Relaxed structures: HfS2

One point defect at a time was put into strained HfS2: Hf vacancy; S interstitial; Hf interstitial. The perfect cell has 27 atoms. Its lattice was held, and the atoms relaxed.

A neutral Hf vacancy in HfS2 (P-3m1), under -3% of biaxial strain in the (0001) plane, 27-atom cell, relaxed in PBE+D3(BJ) (GPAW) (doubtful: the cell, or its vacuum, may be too small for this result):
{"group": "C2/m", "cell": {"a": 13.099, "b": 10.491, "c": 8.391, "beta": 106.26}, "sites": [["Hf", "4h", 0, 0.1763, 0.5], ["Hf", "4i", 0.1618, 0, 0.8368], ["Hf", "8j", 0.1805, 0.3374, 0.8186], ["S", "4i", 0.0459, 0.5, 0.6969], ["S", "4i", 0.1315, 0, 0.5255], ["S", "4i", 0.1719, 0, 0.1378], ["S", "8j", 0.0295, 0.1826, 0.8049], ["S", "8j", 0.1863, 0.3096, 0.5133], ["S", "8j", 0.1873, 0.3446, 0.1234]]}

A neutral S interstitial in HfS2 (P-3m1), under -3% of biaxial strain in the (0001) plane, 27-atom cell, relaxed in PBE+D3(BJ) (GPAW):
28
Lattice="0 6.0568 5.8075 -5.2453 3.0284 -5.8075 -5.2453 -3.0284 5.8075" pbc="T T T"
S -7.425 3.105 -1.825
S -6.401 4.879 -1.825
S -5.259 0.899 -1.552
S -3.408 4.105 -1.552
S -8.742 0.901 -1.455
S -1.757 1.014 -1.518
S -5.151 7.12 -1.455
Hf -5.368 3.1 -0.263
Hf -3.533 0.049 -0.029
Hf -1.809 3.035 -0.028
Hf -6.988 -0.017 0.095
Hf -3.48 6.06 0.095
Hf -8.835 2.988 0.188
Hf -7.005 6.157 0.188
S -3.594 2.075 1.412
S -6.919 2.068 1.501
S -5.251 4.958 1.501
S -5.222 1.026 4.379
S -6.981 4.031 4.376
S -3.5 4.009 4.379
Hf -5.248 3.03 5.865
S -5.31 -1.053 7.294
S -1.744 5.125 7.295
S -6.992 1.985 7.374
S -3.476 2.007 7.388
S -8.757 5.056 7.381
S -5.215 5.063 7.374
Hf -5.247 3.029 11.603

A neutral Hf interstitial in HfS2 (P-3m1), under -3% of biaxial strain in the (0001) plane, 27-atom cell, relaxed in PBE+D3(BJ) (GPAW):
{"group": "R-3m", "cell": {"a": 10.491, "c": 17.423}, "sites": [["Hf", "3a", 0, 0, 0], ["Hf", "3b", 0, 0, 0.5], ["Hf", "6c", 0, 0, 0.3253], ["Hf", "18f", 0, 0.3345, 0], ["S", "18h", 0.1069, 0.5534, 0.2465], ["S", "18h", 0.1071, 0.5535, 0.9105], ["S", "18h", 0.1096, 0.5548, 0.5808]]}
